Rb2InBiI6 (Fm-3m)

This crystal was derived from Cs2InSbI6 (Fm-3m) by replacing Sb by Bi, then replacing Cs by Rb.

VASP relaxed the cell in HSE06, with PBE PAW potentials (Rb_sv, In_d, I_GW, Bi_d), a 450 eV cutoff, Gaussian smearing of 0.02 eV, 25% exact exchange screened at 0.2 1/Å, and energies, forces and stresses corrected to twice the k-points along each axis by r2SCAN's change. That geometry also served for G0W0@r2SCAN (VASP).

Computing times, on virtual CPUs of a shared AMD EPYC server
Method | k-points | One run
HSE06 (VASP) | 3×3×3 | 8.9 min on 16 CPUs
r2SCAN (VASP) | 4×4×4 | 4.4 min on 4 CPUs
r2SCAN-L (VASP) | 4×4×4 | 1.8 min on 6 CPUs
mBJ (VASP) | 4×4×4 | 38 min on 1 CPU
B3PW91 (VASP) | 2×2×2 | 3.2 min on 4 CPUs
G0W0@r2SCAN (VASP) | 2×2×2 | 14 min on 16 CPUs
evGW@r2SCAN (VASP) | 2×2×2 | 16 min on 16 CPUs
One run is the wall time to compute the 10-atom cell from scratch, at fixed geometry with those k-points, plus any analysis of its bands, orbitals and charges, which differs between methods. Semilocal runs correct the energies, forces and stresses of HSE06 (VASP) for a coarse k-mesh, and a single run's time leaves them out.

A machine-learned potential finds that this structure, once disturbed, distorts and gains at least 40 meV per atom. The G0W0@r2SCAN gap is rough, as its basis and k-mesh aren't fully converged. Spin-orbit coupling is left out of the properties listed below, though the crystal holds Bi and I. The formation energy's elemental references include the I2 molecule.

The crystal is cubic (Fm-3m). Its primitive cell in JSON:
{"lattice_angstrom": [[-4.4496, -2.569, 7.2661], [4.4496, -2.569, 7.2661], [0.0, 5.1379, 7.2661]], "species": ["In", "Bi", "I", "I", "I", "I", "I", "I", "Rb", "Rb"], "fractional": [[0.5, 0.5, 0.5], [0.0, 0.0, 0.0], [0.7563, 0.2437, 0.2437], [0.2437, 0.2437, 0.7563], [0.2437, 0.7563, 0.7563], [0.2437, 0.7563, 0.2437], [0.7563, 0.2437, 0.7563], [0.7563, 0.7563, 0.2437], [0.75, 0.75, 0.75], [0.25, 0.25, 0.25]]}

At 0 K, PBEsol in the program GPAW finds it unstable, with imaginary vibration at the zone centre (down to 28i cm⁻¹).

Band gap (eV): HSE06 gives 0.81, G0W0@r2SCAN gives 1.10
Formation energy (eV/atom): HSE06 gives −1.019
Volume per atom (Å³): HSE06 gives 49.83

In HSE06 the gap is direct; the valence edge is mainly I p and In s; the conduction edge is mainly Bi p and In p. evGW@r2SCAN tends to overestimate gaps. The self-consistent evGW@r2SCAN in the program VASP gives a band gap of 1.16 eV. LDA in the program VASP disagrees on the band gap, giving 0.00 eV. PBEsol in the program GPAW disagrees on the band gap, giving 0.02 eV.